Relaxed structures: Y2BiO2

In Y2BiO2, every Bi atom was replaced by As, Mo or Sb. Each began in the structure of Y2BiO2, and the atoms and the lattice relaxed within its symmetry.

Y2BiO2 (I4/mmm), relaxed in optB88-vdW (VASP):
{"group": "I4/mmm", "cell": {"a": 3.876, "c": 13.432}, "sites": [["Bi", "2a", 0, 0, 0], ["O", "4d", 0, 0.5, 0.25], ["Y", "4e", 0, 0, 0.3322]]}

Y2BiO2 (I4/mmm), relaxed in SCAN+rVV10 (VASP):
{"group": "I4/mmm", "cell": {"a": 3.849, "c": 13.392}, "sites": [["Bi", "2a", 0, 0, 0], ["O", "4d", 0, 0.5, 0.25], ["Y", "4e", 0, 0, 0.3324]]}

Y2AsO2 (I4/mmm), relaxed in optB88-vdW (VASP):
{"group": "I4/mmm", "cell": {"a": 3.782, "c": 12.749}, "sites": [["As", "2a", 0, 0, 0], ["O", "4d", 0, 0.5, 0.25], ["Y", "4e", 0, 0, 0.3399]]}

Y2AsO2 (I4/mmm), relaxed in SCAN+rVV10 (VASP):
{"group": "I4/mmm", "cell": {"a": 3.763, "c": 12.703}, "sites": [["As", "2a", 0, 0, 0], ["O", "4d", 0, 0.5, 0.25], ["Y", "4e", 0, 0, 0.3398]]}

Y2AsO2 (I4/mmm), relaxed in HSE06 (our DFT code):
{"group": "I4/mmm", "cell": {"a": 3.769, "c": 12.795}, "sites": [["As", "2a", 0, 0, 0], ["O", "4d", 0, 0.5, 0.25], ["Y", "4e", 0, 0, 0.3384]]}

Y2MoO2 (I4/mmm), spin-polarized, not the ground state, relaxed in optB88-vdW (VASP):
{"group": "I4/mmm", "cell": {"a": 3.891, "c": 12.362}, "sites": [["Mo", "2a", 0, 0, 0], ["O", "4d", 0, 0.5, 0.25], ["Y", "4e", 0, 0, 0.3392]]}

Y2MoO2 (I4/mmm), spin-polarized, not the ground state, relaxed in SCAN+rVV10 (VASP):
{"group": "I4/mmm", "cell": {"a": 3.89, "c": 12.301}, "sites": [["Mo", "2a", 0, 0, 0], ["O", "4d", 0, 0.5, 0.25], ["Y", "4e", 0, 0, 0.3389]]}

Y2MoO2 (I4/mmm), spin-polarized, not the ground state, relaxed in HSE06 (our DFT code):
{"group": "I4/mmm", "cell": {"a": 3.894, "c": 12.414}, "sites": [["Mo", "2a", 0, 0, 0], ["O", "4d", 0, 0.5, 0.25], ["Y", "4e", 0, 0, 0.3376]]}

Y2SbO2 (I4/mmm), relaxed in optB88-vdW (VASP):
{"group": "I4/mmm", "cell": {"a": 3.85, "c": 13.241}, "sites": [["O", "4d", 0, 0.5, 0.25], ["Sb", "2a", 0, 0, 0], ["Y", "4e", 0, 0, 0.3343]]}

Y2SbO2 (I4/mmm), relaxed in SCAN+rVV10 (VASP):
{"group": "I4/mmm", "cell": {"a": 3.825, "c": 13.233}, "sites": [["O", "4d", 0, 0.5, 0.25], ["Sb", "2a", 0, 0, 0], ["Y", "4e", 0, 0, 0.3343]]}

Y2SbO2 (I4/mmm), held on the lattice of Y2BiO2, relaxed in r2SCAN (our DFT code):
{"group": "I4/mmm", "cell": {"a": 3.869, "c": 13.491}, "sites": [["O", "4d", 0, 0.5, 0.25], ["Sb", "2a", 0, 0, 0], ["Y", "4e", 0, 0, 0.3323]]}

Y2SbO2 (I4/mmm), held on the lattice of Y2BiO2, relaxed in PBEsol (our DFT code):
{"group": "I4/mmm", "cell": {"a": 3.837, "c": 13.35}, "sites": [["O", "4d", 0, 0.5, 0.25], ["Sb", "2a", 0, 0, 0], ["Y", "4e", 0, 0, 0.3329]]}

Y2SbO2 (I4/mmm), held on the lattice of Y2BiO2, relaxed in optB88-vdW (VASP):
{"group": "I4/mmm", "cell": {"a": 3.876, "c": 13.432}, "sites": [["O", "4d", 0, 0.5, 0.25], ["Sb", "2a", 0, 0, 0], ["Y", "4e", 0, 0, 0.333]]}

Y2SbO2 (I4/mmm), held on the lattice of Y2BiO2, relaxed in SCAN+rVV10 (VASP):
{"group": "I4/mmm", "cell": {"a": 3.849, "c": 13.392}, "sites": [["O", "4d", 0, 0.5, 0.25], ["Sb", "2a", 0, 0, 0], ["Y", "4e", 0, 0, 0.3331]]}

Y2SbO2 (I4/mmm), held on the lattice of Y2BiO2, relaxed in HSE06 (our DFT code):
{"group": "I4/mmm", "cell": {"a": 3.86, "c": 13.505}, "sites": [["O", "4d", 0, 0.5, 0.25], ["Sb", "2a", 0, 0, 0], ["Y", "4e", 0, 0, 0.3317]]}
